Relaxed structures: Ni6GaAl

Hydrostatic pressure was applied to Ni6GaAl. The atoms and the lattice relaxed at each pressure.

Ni6GaAl (P4/mmm), spin-polarized, relaxed in PBEsol (VASP):
{"group": "P4/mmm", "cell": {"a": 3.523, "c": 7.051}, "sites": [["Al", "1a", 0, 0, 0], ["Ga", "1b", 0, 0, 0.5], ["Ni", "1c", 0.5, 0.5, 0], ["Ni", "1d", 0.5, 0.5, 0.5], ["Ni", "4i", 0, 0.5, 0.2495]]}

Ni6GaAl (P4/mmm), at 1.5 GPa, spin-polarized, relaxed in PBEsol (VASP):
{"group": "P4/mmm", "cell": {"a": 3.515, "c": 7.034}, "sites": [["Al", "1a", 0, 0, 0], ["Ga", "1b", 0, 0, 0.5], ["Ni", "1c", 0.5, 0.5, 0], ["Ni", "1d", 0.5, 0.5, 0.5], ["Ni", "4i", 0, 0.5, 0.2495]]}

Ni6GaAl (P4/mmm), at 3 GPa, spin-polarized, relaxed in PBEsol (VASP):
{"group": "P4/mmm", "cell": {"a": 3.507, "c": 7.018}, "sites": [["Al", "1a", 0, 0, 0], ["Ga", "1b", 0, 0, 0.5], ["Ni", "1c", 0.5, 0.5, 0], ["Ni", "1d", 0.5, 0.5, 0.5], ["Ni", "4i", 0, 0.5, 0.2495]]}

Ni6GaAl (P4/mmm), at 4.5 GPa, spin-polarized, relaxed in PBEsol (VASP):
{"group": "P4/mmm", "cell": {"a": 3.499, "c": 7.002}, "sites": [["Al", "1a", 0, 0, 0], ["Ga", "1b", 0, 0, 0.5], ["Ni", "1c", 0.5, 0.5, 0], ["Ni", "1d", 0.5, 0.5, 0.5], ["Ni", "4i", 0, 0.5, 0.2494]]}
